Relaxed structures: V5CoPt4

Films of V5CoPt4 with (110) faces were cut to different thicknesses. Each has the bulk's composition, and bare surfaces. Indices refer to the conventional cell of the ordered crystal (P4/mmm). The in-plane lattice was held at the bulk's, and all atoms relaxed.

V5CoPt4 (P4/mmm), relaxed in PBEsol:
{"group": "P4/mmm", "cell": {"a": 2.653, "c": 18.906}, "sites": [["Co", "1d", 0.5, 0.5, 0.5], ["Pt", "2h", 0.5, 0.5, 0.1026], ["Pt", "2h", 0.5, 0.5, 0.3073], ["V", "1a", 0, 0, 0], ["V", "2g", 0, 0, 0.2055], ["V", "2g", 0, 0, 0.4119]]}

V5CoPt4 (P4/mmm), relaxed in r2SCAN+rVV10:
{"group": "P4/mmm", "cell": {"a": 2.657, "c": 18.98}, "sites": [["Co", "1d", 0.5, 0.5, 0.5], ["Pt", "2h", 0.5, 0.5, 0.1027], ["Pt", "2h", 0.5, 0.5, 0.3075], ["V", "1a", 0, 0, 0], ["V", "2g", 0, 0, 0.2054], ["V", "2g", 0, 0, 0.4118]]}

The (110) surface of V5CoPt4 (P4/mmm), 3.8 Å film, relaxed in r2SCAN:
20
Lattice="19.035 0 0 0 3.7679 0 0 0 14.8757" pbc="T T F"
Pt 1.972 0 6.516
Pt 5.872 0 6.514
Pt 13.163 0 6.514
Pt 17.063 0 6.516
V 3.925 1.884 6.649
V 7.876 1.884 6.617
V 11.159 1.884 6.617
V 15.11 1.884 6.649
Co 9.517 0 6.675
V 0 1.884 6.656
V 0 0 8.22
V 3.925 0 8.227
V 15.11 0 8.227
Co 9.517 1.884 8.2
V 7.876 0 8.259
V 11.159 0 8.259
Pt 1.972 1.884 8.359
Pt 5.872 1.884 8.362
Pt 13.163 1.884 8.362
Pt 17.063 1.884 8.359

The (110) surface of V5CoPt4 (P4/mmm), 3.8 Å film, relaxed in PBEsol:
20
Lattice="18.9063 0 0 0 3.7514 0 0 0 14.8757" pbc="T T F"
Pt 1.954 0 6.528
Pt 5.831 0 6.525
Pt 13.075 0 6.525
Pt 16.952 0 6.528
V 7.813 1.876 6.624
V 11.093 1.876 6.624
Co 9.453 0 6.672
V 0 1.876 6.656
V 3.895 1.876 6.651
V 15.011 1.876 6.651
V 0 0 8.22
V 3.895 0 8.225
V 15.011 0 8.225
Co 9.453 1.876 8.204
V 7.813 0 8.252
V 11.093 0 8.252
Pt 1.954 1.876 8.348
Pt 16.952 1.876 8.348
Pt 5.831 1.876 8.351
Pt 13.075 1.876 8.351

The (110) surface of V5CoPt4 (P4/mmm), 3.8 Å film, relaxed in r2SCAN+rVV10:
20
Lattice="18.9796 0 0 0 3.7569 0 0 0 14.8757" pbc="T T F"
Pt 1.966 0 6.516
Pt 5.856 0 6.516
Pt 13.123 0 6.516
Pt 17.014 0 6.516
V 3.913 1.878 6.644
V 7.853 1.878 6.611
V 11.127 1.878 6.611
V 15.067 1.878 6.644
Co 9.49 0 6.674
V 0 1.878 6.651
V 0 0 8.225
V 3.913 0 8.232
V 15.067 0 8.232
Co 9.49 1.878 8.202
V 7.853 0 8.265
V 11.127 0 8.265
Pt 1.966 1.878 8.359
Pt 5.856 1.878 8.36
Pt 13.123 1.878 8.36
Pt 17.014 1.878 8.359

The (110) surface of V5CoPt4 (P4/mmm), 5.6 Å film, relaxed in r2SCAN:
30
Lattice="19.035 0 0 0 3.7679 0 0 0 16.7514" pbc="T T F"
Pt 1.921 0 6.501
Pt 5.691 0 6.48
Pt 13.344 0 6.48
Pt 17.114 0 6.501
V 0 1.884 6.553
V 3.854 1.884 6.579
V 15.181 1.884 6.579
V 7.933 1.884 6.681
V 11.102 1.884 6.681
Co 9.517 0 6.752
V 0 0 8.376
V 3.856 0 8.376
V 7.723 0 8.376
V 11.312 0 8.376
V 15.179 0 8.376
Pt 1.931 1.884 8.376
Pt 5.831 1.884 8.376
Co 9.517 1.884 8.376
Pt 13.204 1.884 8.376
Pt 17.104 1.884 8.376
Co 9.517 0 9.999
V 7.933 1.884 10.071
V 11.102 1.884 10.071
V 0 1.884 10.198
V 3.854 1.884 10.173
V 15.181 1.884 10.173
Pt 1.921 0 10.251
Pt 5.691 0 10.271
Pt 13.344 0 10.271
Pt 17.114 0 10.251

The (110) surface of V5CoPt4 (P4/mmm), 5.6 Å film, relaxed in PBEsol:
30
Lattice="18.9063 0 0 0 3.7514 0 0 0 16.7514" pbc="T T F"
Pt 1.917 0 6.515
Pt 5.696 0 6.498
Pt 13.21 0 6.498
Pt 16.989 0 6.515
V 0 1.876 6.569
V 3.841 1.876 6.585
V 15.066 1.876 6.585
V 7.864 1.876 6.673
V 11.042 1.876 6.673
Co 9.453 0 6.751
V 0 0 8.376
V 3.839 0 8.376
V 7.681 0 8.376
V 11.226 0 8.376
V 15.067 0 8.376
Pt 1.922 1.876 8.376
Pt 5.789 1.876 8.376
Co 9.453 1.876 8.376
Pt 13.117 1.876 8.376
Pt 16.984 1.876 8.376
Co 9.453 0 10
V 7.864 1.876 10.078
V 11.042 1.876 10.078
Pt 1.917 0 10.236
Pt 16.989 0 10.236
V 0 1.876 10.183
V 3.841 1.876 10.166
V 15.066 1.876 10.166
Pt 5.696 0 10.254
Pt 13.21 0 10.254

The (110) surface of V5CoPt4 (P4/mmm), 5.6 Å film, relaxed in r2SCAN+rVV10:
30
Lattice="18.9796 0 0 0 3.7569 0 0 0 16.7514" pbc="T T F"
Pt 1.921 0 6.504
Pt 5.693 0 6.486
Pt 13.286 0 6.486
Pt 17.058 0 6.504
V 0 1.878 6.552
V 3.845 1.878 6.574
V 15.134 1.878 6.574
Co 9.49 0 6.749
V 7.905 1.878 6.674
V 11.075 1.878 6.674
V 0 0 8.376
V 3.846 0 8.376
V 7.704 0 8.376
V 11.275 0 8.376
V 15.133 0 8.376
Pt 1.924 1.878 8.376
Pt 5.809 1.878 8.376
Co 9.49 1.878 8.376
Pt 13.17 1.878 8.376
Pt 17.055 1.878 8.376
Co 9.49 0 10.002
V 7.905 1.878 10.077
V 11.075 1.878 10.077
Pt 1.921 0 10.247
Pt 17.058 0 10.247
V 0 1.878 10.2
V 3.845 1.878 10.178
V 15.134 1.878 10.178
Pt 5.693 0 10.266
Pt 13.286 0 10.266

The (110) surface of V5CoPt4 (P4/mmm), 7.5 Å film, relaxed in r2SCAN:
40
Lattice="19.035 0 0 0 3.7679 0 0 0 18.6271" pbc="T T F"
Pt 1.962 0 6.487
Pt 5.821 0 6.472
Pt 13.214 0 6.472
Pt 17.073 0 6.487
V 0 1.884 6.528
V 3.855 1.884 6.566
V 15.18 1.884 6.566
V 8.003 1.884 6.701
V 11.032 1.884 6.701
Co 9.517 0 6.798
V 0 0 8.272
V 3.877 0 8.297
V 15.158 0 8.297
Pt 5.781 1.884 8.335
Pt 13.254 1.884 8.335
V 7.73 0 8.412
V 11.305 0 8.412
Pt 1.929 1.884 8.364
Pt 17.106 1.884 8.364
Co 9.517 1.884 8.47
Co 9.517 0 10.157
V 7.73 1.884 10.215
V 11.305 1.884 10.215
Pt 1.929 0 10.263
Pt 5.781 0 10.292
Pt 13.254 0 10.292
Pt 17.106 0 10.263
V 3.877 1.884 10.33
V 15.158 1.884 10.33
V 0 1.884 10.355
Co 9.517 1.884 11.829
V 8.003 0 11.926
V 11.032 0 11.926
V 0 0 12.099
V 3.855 0 12.061
V 15.18 0 12.061
Pt 1.962 1.884 12.14
Pt 17.073 1.884 12.14
Pt 5.821 1.884 12.155
Pt 13.214 1.884 12.155

The (110) surface of V5CoPt4 (P4/mmm), 7.5 Å film, relaxed in PBEsol:
40
Lattice="18.9063 0 0 0 3.7514 0 0 0 18.6271" pbc="T T F"
Pt 1.94 0 6.507
Pt 5.793 0 6.494
Pt 13.113 0 6.494
Pt 16.967 0 6.507
V 0 1.876 6.543
V 3.835 1.876 6.567
V 15.071 1.876 6.567
V 7.93 1.876 6.706
V 10.977 1.876 6.706
Co 9.453 0 6.8
V 0 0 8.294
V 3.853 0 8.301
V 15.053 0 8.301
Pt 5.743 1.876 8.343
Pt 13.164 1.876 8.343
V 7.682 0 8.416
V 11.224 0 8.416
Pt 1.92 1.876 8.368
Pt 16.986 1.876 8.368
Co 9.453 1.876 8.476
Co 9.453 0 10.151
V 7.682 1.876 10.211
V 11.224 1.876 10.211
Pt 1.92 0 10.259
Pt 5.743 0 10.284
Pt 13.164 0 10.284
Pt 16.986 0 10.259
V 0 1.876 10.333
V 3.853 1.876 10.326
V 15.053 1.876 10.326
Co 9.453 1.876 11.827
V 7.93 0 11.921
V 10.977 0 11.921
V 0 0 12.084
V 3.835 0 12.06
V 15.071 0 12.06
Pt 1.94 1.876 12.121
Pt 5.793 1.876 12.134
Pt 13.113 1.876 12.134
Pt 16.967 1.876 12.121

The (110) surface of V5CoPt4 (P4/mmm), 7.5 Å film, relaxed in r2SCAN+rVV10:
40
Lattice="18.9796 0 0 0 3.7569 0 0 0 18.6271" pbc="T T F"
Pt 1.955 0 6.492
Pt 5.81 0 6.478
Pt 13.17 0 6.478
Pt 17.025 0 6.492
V 0 1.878 6.524
V 3.846 1.878 6.561
V 15.134 1.878 6.561
V 7.975 1.878 6.693
V 11.005 1.878 6.693
Co 9.49 0 6.795
V 0 0 8.28
V 3.866 0 8.303
V 15.113 0 8.303
Pt 5.765 1.878 8.339
Pt 13.215 1.878 8.339
V 7.712 0 8.413
V 11.268 0 8.413
Pt 1.924 1.878 8.367
Pt 17.055 1.878 8.367
Co 9.49 1.878 8.47
Co 9.49 0 10.157
V 7.712 1.878 10.214
V 11.268 1.878 10.214
Pt 1.924 0 10.26
Pt 5.765 0 10.288
Pt 13.215 0 10.288
Pt 17.055 0 10.26
V 0 1.878 10.347
V 3.866 1.878 10.324
V 15.113 1.878 10.324
Co 9.49 1.878 11.832
V 7.975 0 11.934
V 11.005 0 11.934
V 0 0 12.103
V 3.846 0 12.066
V 15.134 0 12.066
Pt 1.955 1.878 12.135
Pt 5.81 1.878 12.149
Pt 13.17 1.878 12.149
Pt 17.025 1.878 12.135
